Relaxed structures from a DFT study of Sb on Se's site in As2Se3 (C2/m)

They can include metastable forms and reference structures, such as a clean host or a free molecule. Learned potentials proposed many of the starting structures, and made any amorphous part.

A periodic cell (20 As, 1 Sb and 29 Se atoms, charge +3), relaxed in HSE06:
50
Lattice="-0.8078 0 9.4708 6.8407 -9.333 0.0162 6.8407 9.333 0.0162" pbc="T T T"
Se 4.992 -5.703 0.315
Se 11.831 0.023 0.297
Se 4.985 5.746 0.318
Se 5.105 -2.024 0.771
Se 5.102 2.069 0.767
As 9.491 -3.577 1.32
As 9.496 3.621 1.316
As 2.748 -2.026 1.418
As 9.508 0.025 1.37
As 2.745 2.069 1.412
Se 7.027 -3.747 2.71
Se 7.088 0.022 2.739
Se 7.033 3.789 2.709
Se 6.978 -7.466 2.838
Se 6.977 7.507 2.837
Se 3.303 3.67 3.149
Se 3.304 -3.63 3.151
Se 10.229 -1.911 3.216
Se 10.234 1.948 3.216
Se 3.422 0.018 3.406
As 7.863 -5.586 4.096
As 8.004 -1.87 4.067
As 8.009 1.91 4.067
As 7.863 5.628 4.097
As 1.163 0.02 4.186
As 4.828 -1.819 5.229
As 4.84 1.875 5.24
As 4.96 -5.556 5.523
As 11.762 0.02 5.518
As 4.956 5.6 5.525
Se 9.491 0.02 6.221
Se 2.624 -1.906 6.264
Se 5.955 0.023 6.327
Se 2.628 1.95 6.26
Se 9.524 -3.831 6.378
Se 9.529 3.875 6.376
Se 5.881 -3.667 6.725
Se 5.884 3.712 6.731
Se 5.799 -7.469 6.927
Se 5.797 7.508 6.929
Sb 2.28 0.025 7.934
As 3.413 -3.879 8.205
As 10.176 -1.78 8.193
As 10.182 1.821 8.193
As 3.406 3.922 8.208
As 4.727 0.022 8.976
Se 7.963 -5.596 9.188
Se 7.825 -1.795 9.241
Se 7.828 1.836 9.241
Se 7.968 5.634 9.193

A periodic cell (20 As, 1 Sb and 29 Se atoms, charge +2, net moment 1 μB), relaxed in HSE06:
50
Lattice="-0.8078 0 9.4708 6.8407 -9.333 0.0162 6.8407 9.333 0.0162" pbc="T T T"
Se 5.097 5.452 0.188
Se 5.098 -5.426 0.296
Se 12.369 -0.066 0.259
Se 5.087 1.869 0.311
Se 5.023 -1.776 0.406
As 9.432 -0.024 1.168
As 9.601 -3.594 1.267
As 9.663 3.566 1.337
As 2.049 -1.807 1.421
As 2.048 1.91 1.388
Se 7.37 0 2.484
Se 7.185 3.602 2.749
Se 7.227 -3.611 2.762
Se 7.042 -7.171 2.853
Se 7.047 7.148 2.883
Se 3.251 -0.059 3.149
Se 10.414 -1.847 3.195
Se 10.397 1.87 3.185
Se 3.475 -3.781 3.409
Se 3.469 3.731 3.362
As 8.181 1.815 4.043
As 8.237 -1.849 4.093
As 8.065 -5.428 4.22
As 8.054 5.387 4.221
As 1.569 -0.032 4.777
As 4.51 5.337 5.015
As 4.549 -5.36 5.129
As 4.654 -1.864 5.312
As 4.674 1.814 5.312
As 11.978 0.014 5.443
Se 2.415 -1.878 6.195
Se 2.415 1.838 6.157
Se 9.373 -3.61 6.258
Se 9.736 0.045 6.342
Se 9.391 3.62 6.373
Se 5.609 3.633 6.545
Se 5.633 -3.637 6.59
Se 5.864 7.396 6.719
Se 5.88 -7.395 6.752
Se 5.55 -0.014 6.876
As 10.558 -1.903 7.948
As 10.497 1.9 7.967
As 3.336 3.629 8.35
As 3.622 0.02 8.382
As 3.329 -3.599 8.452
Sb 0.298 0.059 9.06
Se 7.793 -5.493 9.25
Se 7.922 -1.871 9.189
Se 7.976 1.876 9.182
Se 7.822 5.569 9.325

A periodic cell (20 As, 1 Sb and 29 Se atoms, charge +1), relaxed in HSE06:
50
Lattice="-0.8078 0 9.4708 6.8407 -9.333 0.0162 6.8407 9.333 0.0162" pbc="T T T"
Se 12.373 -0.018 0.217
Se 5.123 -5.389 0.287
Se 5.217 1.816 0.349
Se 5.115 5.395 0.286
Se 5.223 -1.794 0.364
As 9.55 -3.726 1.119
As 9.37 0.008 1.104
As 9.555 3.732 1.107
As 2.01 -1.989 1.317
As 2 1.981 1.31
Se 7.437 0.001 2.611
Se 7.041 -7.214 2.865
Se 7.136 -3.577 2.936
Se 7.13 3.572 2.904
Se 7.045 7.197 2.87
Se 3.384 0 3.272
Se 3.406 -3.765 3.362
Se 10.42 -1.833 3.395
Se 10.419 1.831 3.396
Se 3.407 3.754 3.355
As 8.166 1.842 4.219
As 8.014 -5.46 4.264
As 8.195 -1.885 4.282
As 8.013 5.436 4.26
As 4.341 -5.574 4.798
As 1.647 -0.009 4.767
As 4.352 5.569 4.798
As 4.647 -1.876 5.329
As 4.621 1.889 5.302
As 11.979 -0.001 5.392
Se 9.332 -3.615 6.242
Se 2.435 -1.872 6.224
Se 2.421 1.867 6.219
Se 9.359 3.627 6.285
Se 9.775 0.005 6.409
Se 5.885 -7.398 6.685
Se 5.558 3.633 6.728
Se 5.876 7.387 6.678
Se 5.593 -3.609 6.751
Se 5.513 0.013 6.788
As 10.598 1.896 7.934
As 10.609 -1.863 7.957
As 3.694 -3.56 8.29
As 3.669 3.572 8.284
As 3.681 0.005 8.421
Se 7.938 -1.843 9.131
Sb 0.343 -0.01 9.064
Se 7.939 1.856 9.117
Se 7.635 -5.446 9.261
Se 7.648 5.452 9.252

A periodic cell (20 As, 1 Sb and 29 Se atoms, net moment 1 μB), relaxed in HSE06:
50
Lattice="-0.8078 0 9.4708 6.8407 -9.333 0.0162 6.8407 9.333 0.0162" pbc="T T T"
Se 5.041 1.883 0.226
Se 5.002 -5.602 0.313
Se 5.015 -1.911 0.279
Se 11.845 0.015 0.328
Se 5.03 5.607 0.304
As 2.753 -1.978 1.233
As 2.669 1.855 1.256
As 9.545 3.679 1.276
As 9.58 -3.74 1.373
As 9.576 -0.016 1.356
Se 7.203 -7.496 2.705
Se 7.124 -3.694 2.745
Se 7.1 0.021 2.735
Se 7.061 3.729 2.755
Se 7.121 7.458 2.768
Se 3.4 -3.724 3.205
Se 10.293 -1.802 3.219
Se 10.275 1.885 3.197
Se 3.529 -0.034 3.296
Se 3.432 3.818 3.353
As 8.051 -5.553 4.115
As 8.069 -1.832 4.096
As 1.292 -0.022 4.092
As 8.059 1.874 4.091
As 8.015 5.571 4.103
As 4.78 -1.805 5.309
As 4.777 1.848 5.31
As 4.734 5.591 5.396
As 4.841 -5.575 5.467
As 11.664 0.007 5.452
Se 9.374 -3.68 6.33
Se 2.594 -1.844 6.299
Se 9.436 0.03 6.328
Se 2.585 1.842 6.318
Se 9.458 3.729 6.291
Se 5.829 0.015 6.579
Se 5.722 3.749 6.734
Se 5.765 7.461 6.749
Se 5.827 -7.483 6.79
Se 5.759 -3.704 6.793
As 3.265 0.036 8.029
As 3.428 -3.724 8.164
As 10.158 -1.92 8.172
As 10.181 1.835 8.186
As 3.43 3.688 8.229
Sb 0.785 -0.012 9.107
Se 7.889 -1.909 9.242
Se 7.886 1.873 9.171
Se 7.892 5.614 9.211
Se 7.889 -5.624 9.3

A periodic cell (20 As, 1 Sb and 29 Se atoms, charge -1), relaxed in HSE06:
50
Lattice="-0.8078 0 9.4708 6.8407 -9.333 0.0162 6.8407 9.333 0.0162" pbc="T T T"
Se 5.031 -5.561 0.326
Se 4.984 -1.849 0.259
Se 11.885 0.002 0.329
Se 4.989 1.852 0.256
Se 5.035 5.565 0.324
As 2.616 -1.836 1.24
As 2.616 1.838 1.239
As 9.599 0.003 1.324
As 9.596 -3.747 1.366
As 9.592 3.75 1.367
Se 7.143 -7.453 2.698
Se 7.124 0 2.721
Se 7.138 7.456 2.701
Se 7.117 -3.686 2.752
Se 7.112 3.687 2.751
Se 10.318 -1.833 3.242
Se 3.467 -0.002 3.225
Se 10.314 1.835 3.237
Se 3.422 -3.814 3.301
Se 3.428 3.811 3.303
As 1.241 -0.001 4.031
As 8.062 -5.548 4.106
As 8.088 -1.841 4.093
As 8.084 1.842 4.091
As 8.059 5.548 4.107
As 4.8 -1.854 5.334
As 4.801 1.855 5.334
As 4.771 -5.587 5.41
As 4.767 5.588 5.403
As 11.656 0.001 5.451
Se 9.41 -3.693 6.328
Se 2.593 -1.848 6.286
Se 2.595 1.849 6.288
Se 9.411 3.696 6.33
Se 9.448 0.002 6.367
Se 5.827 -0.001 6.598
Se 5.748 -3.717 6.747
Se 5.748 3.719 6.744
Se 5.793 7.445 6.746
Se 5.794 -7.443 6.75
As 3.268 0.001 8.076
As 3.383 -3.677 8.215
As 10.202 -1.894 8.193
As 10.2 1.894 8.193
As 3.387 3.675 8.212
Sb 0.75 0.001 9.038
Se 7.923 -1.885 9.216
Se 7.921 1.88 9.214
Se 7.885 -5.59 9.257
Se 7.882 5.59 9.255

A periodic cell (20 As, 1 Sb and 29 Se atoms, charge +3), relaxed in DD-RSH-CAM:
50
Lattice="-0.8078 0 9.4708 6.8407 -9.333 0.0162 6.8407 9.333 0.0162" pbc="T T T"
Se 4.992 -5.697 0.301
Se 11.832 0.021 0.294
Se 4.987 5.74 0.306
Se 5.115 2.093 0.748
Se 5.117 -2.049 0.753
As 9.48 -3.59 1.317
As 9.483 3.636 1.316
As 2.746 -2.031 1.424
As 9.51 0.024 1.37
As 2.745 2.072 1.419
Se 7.039 -3.742 2.713
Se 7.04 3.782 2.715
Se 6.998 -7.47 2.823
Se 7.098 0.022 2.754
Se 6.994 7.512 2.821
Se 3.319 -3.636 3.161
Se 10.245 -1.908 3.211
Se 10.251 1.945 3.211
Se 3.314 3.678 3.158
Se 3.45 0.019 3.41
As 7.863 -5.581 4.106
As 8.026 -1.863 4.09
As 8.031 1.903 4.09
As 7.864 5.624 4.103
As 1.175 0.02 4.193
As 4.818 -1.819 5.236
As 4.829 1.875 5.245
As 4.954 -5.551 5.521
As 11.753 0.02 5.495
As 4.95 5.597 5.523
Se 9.476 0.02 6.205
Se 2.6 -1.919 6.256
Se 5.95 0.023 6.34
Se 2.603 1.963 6.253
Se 9.509 -3.824 6.364
Se 9.515 3.869 6.362
Se 5.869 -3.664 6.753
Se 5.872 3.709 6.758
Se 5.79 -7.475 6.922
Se 5.788 7.515 6.924
Sb 2.287 0.024 7.949
As 3.421 -3.856 8.206
As 10.167 -1.791 8.187
As 10.174 1.83 8.187
As 3.415 3.899 8.208
As 4.752 0.021 8.96
Se 7.944 -5.6 9.197
Se 7.811 -1.802 9.236
Se 7.815 1.844 9.236
Se 7.947 5.639 9.2

A periodic cell (20 As, 1 Sb and 29 Se atoms, charge +2, net moment 1 μB), relaxed in DD-RSH-CAM:
50
Lattice="-0.8078 0 9.4708 6.8407 -9.333 0.0162 6.8407 9.333 0.0162" pbc="T T T"
Se 5.114 -5.435 0.24
Se 12.323 -0.006 0.237
Se 5.113 5.435 0.231
Se 5.17 -1.835 0.266
Se 5.172 1.839 0.255
As 9.589 -3.682 1.312
As 9.512 0.001 1.323
As 9.584 3.688 1.321
As 2.139 -1.89 1.372
As 2.135 1.891 1.374
Se 7.371 0 2.509
Se 7.227 -3.628 2.745
Se 7.223 3.626 2.734
Se 7.113 -7.277 2.85
Se 7.115 7.279 2.852
Se 3.375 -0.003 3.24
Se 10.405 -1.841 3.253
Se 10.397 1.848 3.255
Se 3.469 -3.785 3.357
Se 3.474 3.782 3.363
As 8.196 -1.864 4.107
As 8.184 1.86 4.1
As 8.104 -5.476 4.242
As 8.103 5.474 4.238
As 1.498 -0.009 4.638
As 4.645 -5.512 5.247
As 4.558 -1.896 5.182
As 4.551 1.901 5.172
As 4.639 5.509 5.234
As 11.786 0.003 5.41
Se 2.361 -1.897 6.142
Se 2.358 1.888 6.142
Se 9.361 -3.616 6.305
Se 9.365 3.617 6.318
Se 9.595 0.004 6.428
Se 5.58 -3.661 6.645
Se 5.579 3.662 6.634
Se 5.826 -7.384 6.685
Se 5.478 -0.004 6.734
Se 5.825 7.391 6.68
As 10.412 -1.912 8.058
As 10.406 1.916 8.066
As 3.443 -3.628 8.305
As 3.648 -0.001 8.319
As 3.436 3.626 8.298
Sb 0.317 0.003 9.08
Se 7.999 -1.868 9.211
Se 7.998 1.87 9.209
Se 7.785 -5.526 9.313
Se 7.782 5.528 9.319

A periodic cell (20 As, 1 Sb and 29 Se atoms, charge +1), relaxed in DD-RSH-CAM:
50
Lattice="-0.8078 0 9.4708 6.8407 -9.333 0.0162 6.8407 9.333 0.0162" pbc="T T T"
Se 12.267 0.001 0.215
Se 5.353 1.849 0.245
Se 5.115 -5.432 0.293
Se 5.349 -1.85 0.251
Se 5.115 5.433 0.29
As 9.576 -3.734 1.227
As 2.055 -1.905 1.246
As 2.055 1.907 1.242
As 9.574 3.735 1.234
As 9.45 0.001 1.356
Se 7.348 -0.001 2.584
Se 7.143 -7.323 2.849
Se 7.171 -3.658 2.845
Se 7.168 3.656 2.839
Se 7.144 7.323 2.851
Se 10.397 -1.864 3.308
Se 10.392 1.865 3.311
Se 3.479 -3.749 3.378
Se 3.465 0.002 3.367
Se 3.483 3.748 3.383
As 8.2 -1.91 4.18
As 8.19 1.903 4.173
As 8.098 -5.506 4.264
As 8.1 5.502 4.264
As 1.553 -0.003 4.712
As 4.529 -5.482 5.123
As 4.544 1.862 5.133
As 4.535 5.486 5.127
As 4.558 -1.855 5.159
As 11.766 0.003 5.358
Se 2.404 -1.884 6.193
Se 2.403 1.879 6.192
Se 9.312 -3.649 6.287
Se 9.312 3.651 6.292
Se 9.586 0.001 6.444
Se 5.797 -7.41 6.646
Se 5.797 7.412 6.646
Se 5.548 -3.699 6.671
Se 5.495 0.001 6.728
Se 5.546 3.701 6.668
As 10.442 -1.878 8.026
As 10.442 1.885 8.029
As 3.604 -3.617 8.286
As 3.608 3.616 8.281
As 3.729 -0.002 8.386
Sb 0.256 0 8.99
Se 8.004 -1.858 9.213
Se 8.004 1.857 9.212
Se 7.686 -5.514 9.275
Se 7.691 5.515 9.279

A periodic cell (20 As, 1 Sb and 29 Se atoms, net moment 1 μB), relaxed in DD-RSH-CAM:
50
Lattice="-0.8078 0 9.4708 6.8407 -9.333 0.0162 6.8407 9.333 0.0162" pbc="T T T"
Se 5.027 -5.601 0.303
Se 4.998 -1.879 0.267
Se 11.863 0.002 0.292
Se 5.009 1.884 0.259
Se 5.033 5.608 0.3
As 2.687 -1.907 1.252
As 9.57 0 1.344
As 2.675 1.892 1.252
As 9.569 3.713 1.341
As 9.578 -3.722 1.354
Se 7.16 -7.469 2.728
Se 7.124 0.001 2.719
Se 7.154 7.458 2.743
Se 7.116 -3.712 2.757
Se 7.104 3.718 2.761
Se 10.309 -1.834 3.227
Se 10.303 1.847 3.222
Se 3.431 -3.757 3.265
Se 3.508 -0.009 3.278
Se 3.44 3.775 3.291
As 8.056 -5.562 4.131
As 8.08 -1.849 4.102
As 1.268 -0.002 4.088
As 8.073 1.851 4.101
As 8.046 5.564 4.139
As 4.805 -1.83 5.32
As 4.802 1.837 5.318
As 4.797 -5.567 5.409
As 11.631 0.001 5.414
As 4.778 5.572 5.392
Se 9.401 -3.719 6.296
Se 2.599 -1.839 6.302
Se 9.409 0.007 6.328
Se 2.598 1.84 6.304
Se 9.413 3.726 6.29
Se 5.832 0.002 6.609
Se 5.769 7.471 6.743
Se 5.783 -7.476 6.751
Se 5.749 -3.718 6.768
Se 5.743 3.726 6.756
As 3.28 0.007 8.083
As 3.396 -3.707 8.175
As 10.177 -1.883 8.173
As 10.179 1.876 8.175
As 3.399 3.703 8.181
Sb 0.763 0 9.105
Se 7.891 -1.891 9.226
Se 7.887 1.881 9.215
Se 7.883 -5.601 9.267
Se 7.883 5.599 9.26

A periodic cell (20 As, 1 Sb and 29 Se atoms, charge -1), relaxed in DD-RSH-CAM:
50
Lattice="-0.8078 0 9.4708 6.8407 -9.333 0.0162 6.8407 9.333 0.0162" pbc="T T T"
Se 5.039 -5.564 0.324
Se 4.991 -1.848 0.257
Se 11.895 0.002 0.325
Se 4.996 1.851 0.254
Se 5.043 5.567 0.321
As 2.613 -1.84 1.242
As 2.613 1.842 1.242
As 9.595 0.002 1.328
As 9.592 -3.742 1.366
As 9.588 3.746 1.367
Se 7.149 -7.454 2.701
Se 7.132 -0.001 2.722
Se 7.144 7.457 2.704
Se 7.124 -3.685 2.754
Se 7.12 3.686 2.752
Se 10.327 -1.834 3.248
Se 3.477 -0.001 3.226
Se 10.323 1.837 3.244
Se 3.428 -3.806 3.303
Se 3.434 3.803 3.304
As 1.246 -0.001 4.043
As 8.065 -5.547 4.121
As 8.092 -1.841 4.107
As 8.087 1.842 4.104
As 8.062 5.547 4.121
As 4.797 -1.851 5.322
As 4.799 1.852 5.322
As 4.767 -5.585 5.398
As 11.648 0.001 5.436
As 4.762 5.587 5.392
Se 9.401 -3.698 6.323
Se 2.587 -1.848 6.282
Se 2.588 1.849 6.284
Se 9.403 3.7 6.325
Se 9.437 0.001 6.363
Se 5.82 -0.001 6.604
Se 5.789 -7.444 6.75
Se 5.744 -3.718 6.746
Se 5.744 3.72 6.743
Se 5.788 7.446 6.745
As 3.271 0.001 8.078
As 3.387 -3.681 8.209
As 10.209 -1.892 8.191
As 10.207 1.893 8.19
As 3.391 3.679 8.207
Sb 0.73 0.001 9.032
Se 7.917 -1.884 9.219
Se 7.915 1.879 9.218
Se 7.879 -5.586 9.26
Se 7.876 5.586 9.257

A periodic cell (20 As, 1 Sb and 29 Se atoms, charge +2, atomic moments summing to 0.7 μB), relaxed in r2SCAN+rVV10:
50
Lattice="-0.8078 0 9.4708 6.8407 -9.333 0.0162 6.8407 9.333 0.0162" pbc="T T T"
Se 5.116 5.461 0.231
Se 5.111 -5.444 0.312
Se 12.345 -0.065 0.28
Se 5.041 -1.793 0.441
Se 5.087 1.878 0.367
As 9.382 -0.016 1.147
As 9.58 -3.604 1.269
As 9.63 3.587 1.326
As 2.045 -1.816 1.4
As 2.025 1.909 1.367
Se 7.301 0.001 2.495
Se 7.167 3.617 2.748
Se 7.009 -7.207 2.841
Se 7.199 -3.621 2.771
Se 7.029 7.186 2.878
Se 3.294 -0.039 3.142
Se 10.39 -1.834 3.196
Se 10.377 1.855 3.182
Se 3.479 3.727 3.337
Se 3.49 -3.771 3.393
As 8.205 -1.855 4.122
As 8.15 1.819 4.062
As 8.063 -5.46 4.225
As 8.054 5.418 4.231
As 1.572 -0.026 4.745
As 4.512 5.372 5.012
As 4.554 -5.381 5.124
As 4.689 -1.872 5.31
As 4.71 1.836 5.312
As 11.989 0.008 5.441
Se 2.433 -1.87 6.212
Se 2.437 1.844 6.182
Se 9.35 -3.637 6.257
Se 9.729 0.035 6.341
Se 9.383 3.644 6.372
Se 5.67 -3.653 6.597
Se 5.643 3.664 6.563
Se 5.869 7.373 6.727
Se 5.902 -7.393 6.761
Se 5.646 -0.005 6.861
As 10.534 -1.915 7.983
As 10.487 1.905 7.997
As 3.379 3.632 8.347
As 3.365 -3.611 8.435
As 3.69 0.019 8.403
Sb 0.298 0.043 9.046
Se 7.902 -1.884 9.148
Se 7.945 1.89 9.143
Se 7.778 -5.49 9.21
Se 7.804 5.547 9.261

A periodic cell (20 As, 1 Sb and 29 Se atoms, atomic moments summing to 0.6 μB), relaxed in r2SCAN+rVV10:
50
Lattice="-0.8078 0 9.4708 6.8407 -9.333 0.0162 6.8407 9.333 0.0162" pbc="T T T"
Se 5.033 -5.603 0.338
Se 5.039 -1.895 0.307
Se 5.069 1.88 0.27
Se 5.062 5.614 0.334
Se 11.871 0.012 0.353
As 2.727 -1.962 1.223
As 2.636 1.857 1.254
As 9.529 3.681 1.278
As 9.559 -3.727 1.37
As 9.557 -0.009 1.354
Se 7.161 -7.495 2.71
Se 7.086 -3.695 2.736
Se 7.071 0.015 2.712
Se 7.026 3.729 2.734
Se 7.092 7.461 2.764
Se 3.396 -3.737 3.206
Se 10.296 -1.799 3.227
Se 10.274 1.884 3.199
Se 3.536 -0.026 3.287
Se 3.43 3.807 3.343
As 8.038 -5.546 4.11
As 8.051 -1.836 4.09
As 1.281 -0.028 4.092
As 8.033 1.876 4.077
As 7.996 5.566 4.097
As 4.802 -1.806 5.291
As 4.803 1.847 5.297
As 11.689 0.004 5.447
As 4.754 5.57 5.377
As 4.875 -5.573 5.454
Se 9.386 -3.693 6.327
Se 2.603 -1.856 6.294
Se 9.442 0.031 6.32
Se 2.594 1.85 6.316
Se 9.476 3.736 6.283
Se 5.839 0.01 6.598
Se 5.759 3.75 6.746
Se 5.778 7.447 6.746
Se 5.851 -7.484 6.803
Se 5.791 -3.708 6.798
As 3.267 0.036 8.05
As 3.448 -3.723 8.175
As 10.172 -1.915 8.179
As 10.194 1.839 8.196
As 3.453 3.689 8.243
Sb 0.762 -0.004 9.103
Se 7.857 -1.907 9.222
Se 7.855 1.869 9.153
Se 7.87 5.606 9.201
Se 7.861 -5.61 9.289

A periodic cell (20 As, 1 Sb and 29 Se atoms, charge +2, atomic moments summing to 0.7 μB), relaxed in r2SCAN+rVV10:
50
Lattice="-0.8078 0 9.4708 6.8407 -9.333 0.0162 6.8407 9.333 0.0162" pbc="T T T"
Se 5.136 -5.446 0.278
Se 5.185 -1.839 0.3
Se 12.333 -0.006 0.292
Se 5.188 1.845 0.289
Se 5.134 5.446 0.267
As 9.58 -3.682 1.293
As 9.478 0.002 1.296
As 9.576 3.687 1.302
As 2.113 -1.876 1.351
As 2.109 1.877 1.354
Se 7.333 -0.001 2.506
Se 7.193 -3.631 2.734
Se 7.188 3.629 2.724
Se 7.079 -7.277 2.839
Se 7.082 7.278 2.841
Se 10.38 -1.838 3.236
Se 3.401 -0.005 3.22
Se 10.375 1.846 3.237
Se 3.466 -3.78 3.33
Se 3.472 3.776 3.335
As 8.167 -1.872 4.112
As 8.157 1.867 4.102
As 8.096 -5.474 4.241
As 8.094 5.471 4.237
As 1.524 -0.006 4.625
As 4.643 -5.498 5.233
As 4.582 -1.904 5.185
As 4.574 1.91 5.176
As 4.637 5.494 5.219
As 11.807 0.003 5.407
Se 2.375 -1.899 6.161
Se 2.372 1.891 6.164
Se 9.364 -3.622 6.325
Se 9.369 3.624 6.339
Se 9.606 0.005 6.427
Se 5.623 3.666 6.647
Se 5.831 -7.366 6.692
Se 5.624 -3.665 6.66
Se 5.531 -0.003 6.734
Se 5.829 7.371 6.686
As 10.415 -1.905 8.08
As 10.408 1.909 8.089
As 3.464 -3.637 8.333
As 3.687 0 8.34
As 3.458 3.633 8.325
Sb 0.328 0.003 9.065
Se 7.967 -1.877 9.182
Se 7.965 1.879 9.177
Se 7.772 -5.529 9.28
Se 7.769 5.532 9.284

A periodic cell (20 As and 30 Se atoms), relaxed in DD-RSH-CAM:
50
Lattice="-0.8078 0 9.4708 6.8407 -9.333 0.0162 6.8407 9.333 0.0162" pbc="T T T"
Se 4.985 -5.585 0.271
Se 4.971 -1.859 0.267
Se 11.839 0.002 0.305
Se 4.971 1.861 0.269
Se 4.986 5.592 0.277
As 9.526 -3.731 1.318
As 2.678 -1.869 1.323
As 9.54 0.002 1.346
As 2.676 1.871 1.325
As 9.525 3.732 1.32
Se 7.102 -3.726 2.74
Se 7.093 0 2.706
Se 7.104 3.73 2.742
Se 7.109 -7.462 2.765
Se 7.107 7.462 2.769
Se 3.457 -3.741 3.196
Se 10.29 -1.861 3.21
Se 3.471 0.002 3.208
Se 10.295 1.862 3.21
Se 3.451 3.743 3.196
As 8.078 -5.593 4.111
As 8.057 -1.856 4.073
As 1.245 0 4.102
As 8.06 1.859 4.072
As 8.085 5.596 4.116
As 4.784 -5.609 5.414
As 4.742 -1.871 5.383
As 11.632 -0.002 5.435
As 4.746 1.872 5.388
As 4.786 5.608 5.415
Se 9.395 -3.716 6.293
Se 2.519 -1.866 6.256
Se 9.405 0 6.308
Se 2.524 1.872 6.263
Se 9.393 3.715 6.289
Se 5.711 -0.001 6.735
Se 5.753 -7.467 6.776
Se 5.724 -3.728 6.76
Se 5.727 3.731 6.763
Se 5.755 7.465 6.779
As 3.301 -3.739 8.157
As 10.155 -1.862 8.183
As 3.299 0.001 8.179
As 10.154 1.857 8.185
As 3.302 3.735 8.16
Se 7.838 -5.599 9.224
Se 7.855 -1.864 9.214
Se 1 0.001 9.214
Se 7.853 1.864 9.213
Se 7.836 5.597 9.227
